Relaxed structures: Cs2SnBrClI4

Biaxial strain was applied to Cs2SnBrClI4 in the (001) plane. Positive strain is tensile. The atoms and the rest of the lattice relaxed, so that the only stress is the imposed one.

Cs2SnBrClI4 (I4mm), relaxed in LDA (SIESTA):
{"group": "I4mm", "cell": {"a": 7.781, "c": 10.611}, "sites": [["Br", "2a", 0, 0, 0.7522], ["Cl", "2a", 0, 0, 0.2386], ["Cs", "4b", 0, 0.5, 0.2508], ["I", "8c", 0.2414, 0.2414, 0.5012], ["Sn", "2a", 0, 0, 0.0028]]}

Cs2SnBrClI4 (I4mm), -1.5% biaxial strain in the (001) plane, relaxed in r2SCAN (VASP):
{"group": "I4mm", "cell": {"a": 8.109, "c": 11.519}, "sites": [["Br", "2a", 0, 0, 0.7705], ["Cl", "2a", 0, 0, 0.2181], ["Cs", "4b", 0, 0.5, 0.2511], ["I", "8c", 0.2494, 0.2494, 0.0018], ["Sn", "2a", 0, 0, 0.002]]}

Cs2SnBrClI4 (I4mm), -1.5% biaxial strain in the (001) plane, relaxed in PBEsol (VASP):
{"group": "I4mm", "cell": {"a": 7.932, "c": 11.333}, "sites": [["Br", "2a", 0, 0, 0.7671], ["Cl", "2a", 0, 0, 0.2215], ["Cs", "4b", 0, 0.5, 0.2511], ["I", "8c", 0.2465, 0.2465, 0.5018], ["Sn", "2a", 0, 0, 0.002]]}

Cs2SnBrClI4 (I4mm), -1.5% biaxial strain in the (001) plane, relaxed in LDA (SIESTA):
{"group": "I4mm", "cell": {"a": 7.664, "c": 10.801}, "sites": [["Br", "2a", 0, 0, 0.7557], ["Cl", "2a", 0, 0, 0.2355], ["Cs", "4b", 0, 0.5, 0.2507], ["I", "8c", 0.239, 0.239, 0.5011], ["Sn", "2a", 0, 0, 0.0029]]}

Cs2SnBrClI4 (I4mm), +1.5% biaxial strain in the (001) plane, relaxed in r2SCAN (VASP):
{"group": "I4mm", "cell": {"a": 8.356, "c": 11.186}, "sites": [["Br", "2a", 0, 0, 0.7651], ["Cl", "2a", 0, 0, 0.2228], ["Cs", "4b", 0, 0.5, 0.2513], ["I", "8c", 0.2436, 0.2436, 0.0019], ["Sn", "2a", 0, 0, 0.0018]]}

Cs2SnBrClI4 (I4mm), +1.5% biaxial strain in the (001) plane, relaxed in PBEsol (VASP):
{"group": "I4mm", "cell": {"a": 8.174, "c": 11.005}, "sites": [["Br", "2a", 0, 0, 0.7615], ["Cl", "2a", 0, 0, 0.2263], ["Cs", "4b", 0, 0.5, 0.2513], ["I", "8c", 0.2476, 0.2476, 0.0019], ["Sn", "2a", 0, 0, 0.0018]]}

Cs2SnBrClI4 (I4mm), +1.5% biaxial strain in the (001) plane, relaxed in LDA (SIESTA):
{"group": "I4mm", "cell": {"a": 7.897, "c": 10.411}, "sites": [["Br", "2a", 0, 0, 0.7481], ["Cl", "2a", 0, 0, 0.2422], ["Cs", "4b", 0, 0.5, 0.2509], ["I", "8c", 0.2441, 0.2441, 0.5013], ["Sn", "2a", 0, 0, 0.0028]]}

Cs2SnBrClI4 (I4mm), +3% biaxial strain in the (001) plane, relaxed in r2SCAN (VASP):
{"group": "I4mm", "cell": {"a": 8.479, "c": 11.014}, "sites": [["Br", "2a", 0, 0, 0.762], ["Cl", "2a", 0, 0, 0.2256], ["Cs", "4b", 0, 0.5, 0.2514], ["I", "8c", 0.2406, 0.2406, 0.002], ["Sn", "2a", 0, 0, 0.0017]]}

Cs2SnBrClI4 (I4mm), +3% biaxial strain in the (001) plane, relaxed in PBEsol (VASP):
{"group": "I4mm", "cell": {"a": 8.294, "c": 10.835}, "sites": [["Br", "2a", 0, 0, 0.7583], ["Cl", "2a", 0, 0, 0.2291], ["Cs", "4b", 0, 0.5, 0.2514], ["I", "8c", 0.2445, 0.2445, 0.002], ["Sn", "2a", 0, 0, 0.0018]]}

Cs2SnBrClI4 (I4mm), +3% biaxial strain in the (001) plane, relaxed in LDA (SIESTA):
{"group": "I4mm", "cell": {"a": 8.014, "c": 10.198}, "sites": [["Br", "2a", 0, 0, 0.7431], ["Cl", "2a", 0, 0, 0.2465], ["Cs", "4b", 0, 0.5, 0.251], ["I", "8c", 0.247, 0.247, 0.5014], ["Sn", "2a", 0, 0, 0.0027]]}

Cs2SnBrClI4 (I4mm), +3% biaxial strain in the (001) plane, other dimensions held, relaxed in r2SCAN (VASP):
{"group": "I4mm", "cell": {"a": 8.479, "c": 11.345}, "sites": [["Br", "2a", 0, 0, 0.7682], ["Cl", "2a", 0, 0, 0.2196], ["Cs", "4b", 0, 0.5, 0.2513], ["I", "8c", 0.2406, 0.2406, 0.002], ["Sn", "2a", 0, 0, 0.0018]]}

Cs2SnBrClI4 (I4mm), +3% biaxial strain in the (001) plane, other dimensions held, relaxed in PBEsol (VASP):
{"group": "I4mm", "cell": {"a": 8.294, "c": 11.173}, "sites": [["Br", "2a", 0, 0, 0.765], ["Cl", "2a", 0, 0, 0.2227], ["Cs", "4b", 0, 0.5, 0.2512], ["I", "8c", 0.2446, 0.2446, 0.002], ["Sn", "2a", 0, 0, 0.0017]]}

Cs2SnBrClI4 (I4mm), +3% biaxial strain in the (001) plane, other dimensions held, relaxed in LDA (SIESTA):
{"group": "I4mm", "cell": {"a": 8.014, "c": 10.613}, "sites": [["Br", "2a", 0, 0, 0.7518], ["Cl", "2a", 0, 0, 0.2372], ["Cs", "4b", 0, 0.5, 0.251], ["I", "8c", 0.2466, 0.2466, 0.5017], ["Sn", "2a", 0, 0, 0.0023]]}
